Crystal record: WMoV2O8 (Cmmm)

WMoV2O8 was built from WTiV2O8 (Cmmm; itself made from TiO2 by substitution) by replacing Ti by Mo.

Structure relaxed by LDA in the program VASP. Relaxed separately: the machine-learned potential PET-OMat-S.

Computing times, on virtual CPUs of a shared server
Method | k-points | One run
LDA (VASP) | 7×7×5 | 2.5 min on 2 CPUs
PET-OMat-S | n/a | under 1 s on 1 CPU
One run is the wall time to compute the 12-atom cell from scratch, at fixed geometry with those k-points, plus any analysis of its bands, orbitals and charges, which differs between methods.

The density of states is a broadened average over interpolated bands, and can be 20% or more from the value at the Fermi level itself.

data_WMoV2O8
_symmetry_space_group_name_H-M 'Cmmm'
_symmetry_Int_Tables_number 65
_cell_length_a 6.596
_cell_length_b 6.723
_cell_length_c 5.432
_cell_angle_alpha 90
_cell_angle_beta 90
_cell_angle_gamma 90
loop_
_atom_site_label
_atom_site_fract_x
_atom_site_fract_y
_atom_site_fract_z
O1 0 0.2818 0.2474
O2 0.2058 0 0
O3 0.205 0 0.5
Mo1 0 0.5 0.5
V1 0 0 0.2546
W1 0 0.5 0

At 0 K, PET-OMat-S finds no imaginary vibration in a supercell of 48 atoms.

Property | Method and value
Formation energy (eV/atom) | LDA gives −2.563
Volume per atom (Å³) | LDA gives 10.04, PET-OMat-S gives 11.44
Bulk modulus (GPa) | PET-OMat-S gives 196
Density of states within 0.4 eV of E_F (states/eV per atom) | LDA gives 0.55

It has no band gap in LDA, and the states at the Fermi level are mainly V d and Mo d.